Crystal record: Co5AgCu2 (Pm)

The starting structure is that of Co (P6_3/mmc), with 1/8 of the Co replaced by Ag and 1/4 of the Co replaced by Cu in one ordered arrangement.

Method
We optimised the atoms and lattice with plane-wave PBE in VASP, keeping the symmetry. For comparison we relaxed it with the machine-learned potential MACE-MPA-0.

Computing times, on virtual CPUs of a shared server
Method | k-points | One run
PBE (VASP) | 8×8×8 | 2.5 min on 16 CPUs
MACE-MPA-0 | n/a | under 1 s on 1 CPU
One run is the wall time to compute the 8-atom cell from scratch, at fixed geometry with those k-points, plus any analysis of its bands, orbitals and charges, which differs between methods.

The density of states is a broadened average over interpolated bands, and can be 20% or more from the value at the Fermi level itself. The spins were started parallel, and another order may lie lower.

Structure
data_Co5AgCu2
_symmetry_space_group_name_H-M 'Pm'
_symmetry_Int_Tables_number 6
_cell_length_a 5.13
_cell_length_b 4.151
_cell_length_c 5.201
_cell_angle_alpha 90
_cell_angle_beta 119.34
_cell_angle_gamma 90
loop_
_atom_site_label
_atom_site_fract_x
_atom_site_fract_y
_atom_site_fract_z
Co1 0.1694 0.5 0.336
Co2 0.8446 0 0.1905
Co3 0.3111 0 0.6415
Co4 0.6586 0.5 0.3284
Co5 0.3446 0 0.168
Cu1 0.1665 0.5 0.8338
Cu2 0.8379 0 0.6645
Ag1 0.6673 0.5 0.8372

Stability
At 0 K, MACE-MPA-0 finds no imaginary vibration in a supercell of 64 atoms. In PBE it is unstable against its elements.

Properties
Property | PBE | MACE-MPA-0
Formation energy (eV/atom) | 0.242 | 0.246
Spin moment per atom (μB) | 1.05 | n/a
Volume per atom (Å³) | 12.07 | 12.12
Bulk modulus (GPa) | n/a | 159
Density of states at E_F (states/eV per atom) | 1.02 | n/a

It has no band gap in PBE, and the states at the Fermi level are mainly Co d.